Relaxed structures: Pt5Se6Te4

In Pt5Se6Te4, one Se atom in 18 (site 4 of 6) was replaced by P, S or Cl. All runs used one cell of 45 atoms, in which the atoms and the lattice relaxed.

Pt5Se6Te4 (P3m1), relaxed in r2SCAN+D3(BJ):
{"group": "P3m1", "cell": {"a": 3.872, "c": 25.619}, "sites": [["Pt", "1a", 0, 0, 0.005], ["Pt", "1a", 0, 0, 0.1961], ["Pt", "1a", 0, 0, 0.3983], ["Pt", "1a", 0, 0, 0.601], ["Pt", "1a", 0, 0, 0.8029], ["Se", "1b", "1/3", "2/3", 0.0547], ["Se", "1b", "1/3", "2/3", 0.4464], ["Se", "1b", "1/3", "2/3", 0.6508], ["Se", "1b", "1/3", "2/3", 0.8526], ["Se", "1c", "2/3", "1/3", 0.1464], ["Se", "1c", "2/3", "1/3", 0.3503], ["Te", "1b", "1/3", "2/3", 0.2504], ["Te", "1c", "2/3", "1/3", 0.5461], ["Te", "1c", "2/3", "1/3", 0.7482], ["Te", "1c", "2/3", "1/3", 0.9508]]}

Pt5Se6Te4 (P3m1), relaxed in rVV10:
{"group": "P3m1", "cell": {"a": 3.959, "c": 25.988}, "sites": [["Pt", "1a", 0, 0, 0.1971], ["Pt", "1a", 0, 0, 0.3995], ["Pt", "1a", 0, 0, 0.6017], ["Pt", "1a", 0, 0, 0.8037], ["Pt", "1a", 0, 0, 0.9947], ["Se", "1b", "1/3", "2/3", 0.147], ["Se", "1b", "1/3", "2/3", 0.3493], ["Se", "1b", "1/3", "2/3", 0.5532], ["Se", "1b", "1/3", "2/3", 0.9446], ["Se", "1c", "2/3", "1/3", 0.6501], ["Se", "1c", "2/3", "1/3", 0.8538], ["Te", "1b", "1/3", "2/3", 0.749], ["Te", "1c", "2/3", "1/3", 0.0493], ["Te", "1c", "2/3", "1/3", 0.2522], ["Te", "1c", "2/3", "1/3", 0.4548]]}

P substituting for Se (site 4 of 6) in Pt5Se6Te4 (P3m1), 1 in 18, relaxed in r2SCAN+D3(BJ):
{"group": "P31m", "cell": {"a": 6.702, "c": 25.431}, "sites": [["P", "1a", 0, 0, 0.6469], ["Pt", "3c", 0, 0.6658, 0.8004], ["Pt", "3c", 0, 0.6666, 0.9933], ["Pt", "3c", 0, 0.6667, 0.1975], ["Pt", "3c", 0, 0.6668, 0.4014], ["Pt", "3c", 0, 0.6751, 0.6052], ["Se", "1a", 0, 0, 0.8503], ["Se", "2b", "1/3", "2/3", 0.6525], ["Se", "2b", "1/3", "2/3", 0.8505], ["Se", "3c", 0, 0.3263, 0.5564], ["Se", "3c", 0, 0.3319, 0.3513], ["Se", "3c", 0, 0.3332, 0.1474], ["Se", "3c", 0, 0.3334, 0.9432], ["Te", "1a", 0, 0, 0.0479], ["Te", "1a", 0, 0, 0.2526], ["Te", "1a", 0, 0, 0.4566], ["Te", "2b", "1/3", "2/3", 0.0479], ["Te", "2b", "1/3", "2/3", 0.2526], ["Te", "2b", "1/3", "2/3", 0.4568], ["Te", "3c", 0, 0.3306, 0.7456]]}

P substituting for Se (site 4 of 6) in Pt5Se6Te4 (P3m1), 1 in 18, relaxed in rVV10:
{"group": "P31m", "cell": {"a": 6.851, "c": 25.875}, "sites": [["P", "1a", 0, 0, 0.6454], ["Pt", "3c", 0, 0.6659, 0.8015], ["Pt", "3c", 0, 0.6666, 0.9937], ["Pt", "3c", 0, 0.6667, 0.1974], ["Pt", "3c", 0, 0.6669, 0.4011], ["Pt", "3c", 0, 0.6763, 0.6042], ["Se", "1a", 0, 0, 0.8516], ["Se", "2b", "1/3", "2/3", 0.652], ["Se", "2b", "1/3", "2/3", 0.8519], ["Se", "3c", 0, 0.3273, 0.555], ["Se", "3c", 0, 0.332, 0.3507], ["Se", "3c", 0, 0.3332, 0.147], ["Se", "3c", 0, 0.3335, 0.9433], ["Te", "1a", 0, 0, 0.0486], ["Te", "1a", 0, 0, 0.2529], ["Te", "1a", 0, 0, 0.4566], ["Te", "2b", "1/3", "2/3", 0.0486], ["Te", "2b", "1/3", "2/3", 0.2529], ["Te", "2b", "1/3", "2/3", 0.4567], ["Te", "3c", 0, 0.3312, 0.7464]]}

S substituting for Se (site 4 of 6) in Pt5Se6Te4 (P3m1), 1 in 18, relaxed in r2SCAN+D3(BJ):
{"group": "P31m", "cell": {"a": 6.697, "c": 25.565}, "sites": [["Pt", "3c", 0, 0.6662, 0.8027], ["Pt", "3c", 0, 0.6666, 0.9945], ["Pt", "3c", 0, 0.6667, 0.1973], ["Pt", "3c", 0, 0.6668, 0.3996], ["Pt", "3c", 0, 0.6713, 0.6029], ["S", "1a", 0, 0, 0.6462], ["Se", "1a", 0, 0, 0.8524], ["Se", "2b", "1/3", "2/3", 0.651], ["Se", "2b", "1/3", "2/3", 0.8526], ["Se", "3c", 0, 0.3334, 0.1474], ["Se", "3c", 0, 0.3335, 0.9447], ["Se", "3c", 0, 0.3337, 0.3497], ["Se", "3c", 0, 0.3378, 0.5549], ["Te", "1a", 0, 0, 0.049], ["Te", "1a", 0, 0, 0.2522], ["Te", "1a", 0, 0, 0.4549], ["Te", "2b", "1/3", "2/3", 0.049], ["Te", "2b", "1/3", "2/3", 0.2523], ["Te", "2b", "1/3", "2/3", 0.4548], ["Te", "3c", 0, 0.3329, 0.7482]]}

S substituting for Se (site 4 of 6) in Pt5Se6Te4 (P3m1), 1 in 18, relaxed in rVV10:
{"group": "P31m", "cell": {"a": 6.847, "c": 25.951}, "sites": [["Pt", "3c", 0, 0.6661, 0.8026], ["Pt", "3c", 0, 0.6666, 0.9941], ["Pt", "3c", 0, 0.6667, 0.1972], ["Pt", "3c", 0, 0.6668, 0.4002], ["Pt", "3c", 0, 0.6716, 0.6031], ["S", "1a", 0, 0, 0.6466], ["Se", "1a", 0, 0, 0.8526], ["Se", "2b", "1/3", "2/3", 0.6515], ["Se", "2b", "1/3", "2/3", 0.8529], ["Se", "3c", 0, 0.3334, 0.1469], ["Se", "3c", 0, 0.3336, 0.9438], ["Se", "3c", 0, 0.3337, 0.3498], ["Se", "3c", 0, 0.338, 0.5547], ["Te", "1a", 0, 0, 0.049], ["Te", "1a", 0, 0, 0.2526], ["Te", "1a", 0, 0, 0.4558], ["Te", "2b", "1/3", "2/3", 0.049], ["Te", "2b", "1/3", "2/3", 0.2526], ["Te", "2b", "1/3", "2/3", 0.4557], ["Te", "3c", 0, 0.3329, 0.7476]]}

Cl substituting for Se (site 4 of 6) in Pt5Se6Te4 (P3m1), 1 in 18, relaxed in r2SCAN+D3(BJ):
{"group": "P31m", "cell": {"a": 6.709, "c": 25.669}, "sites": [["Cl", "1a", 0, 0, 0.6503], ["Pt", "3c", 0, 0.6597, 0.5977], ["Pt", "3c", 0, 0.6655, 0.3987], ["Pt", "3c", 0, 0.6663, 0.8055], ["Pt", "3c", 0, 0.6664, 0.1978], ["Pt", "3c", 0, 0.6666, 0.996], ["Se", "1a", 0, 0, 0.8549], ["Se", "2b", "1/3", "2/3", 0.6459], ["Se", "2b", "1/3", "2/3", 0.8549], ["Se", "3c", 0, 0.3275, 0.5508], ["Se", "3c", 0, 0.3324, 0.3492], ["Se", "3c", 0, 0.3333, 0.1483], ["Se", "3c", 0, 0.3336, 0.9464], ["Te", "1a", 0, 0, 0.0501], ["Te", "1a", 0, 0, 0.2526], ["Te", "1a", 0, 0, 0.4548], ["Te", "2b", "1/3", "2/3", 0.05], ["Te", "2b", "1/3", "2/3", 0.2523], ["Te", "2b", "1/3", "2/3", 0.4531], ["Te", "3c", 0, 0.3345, 0.7512]]}

Cl substituting for Se (site 4 of 6) in Pt5Se6Te4 (P3m1), 1 in 18, relaxed in rVV10:
{"group": "P31m", "cell": {"a": 6.86, "c": 26.011}, "sites": [["Cl", "1a", 0, 0, 0.6537], ["Pt", "3c", 0, 0.6603, 0.5993], ["Pt", "3c", 0, 0.6654, 0.3993], ["Pt", "3c", 0, 0.6663, 0.1974], ["Pt", "3c", 0, 0.6664, 0.8044], ["Pt", "3c", 0, 0.6665, 0.9951], ["Se", "1a", 0, 0, 0.8543], ["Se", "2b", "1/3", "2/3", 0.6478], ["Se", "2b", "1/3", "2/3", 0.8542], ["Se", "3c", 0, 0.3267, 0.552], ["Se", "3c", 0, 0.3321, 0.3493], ["Se", "3c", 0, 0.3332, 0.1474], ["Se", "3c", 0, 0.3336, 0.9451], ["Te", "1a", 0, 0, 0.0497], ["Te", "1a", 0, 0, 0.2526], ["Te", "1a", 0, 0, 0.4558], ["Te", "2b", "1/3", "2/3", 0.0497], ["Te", "2b", "1/3", "2/3", 0.2524], ["Te", "2b", "1/3", "2/3", 0.4541], ["Te", "3c", 0, 0.3351, 0.7497]]}
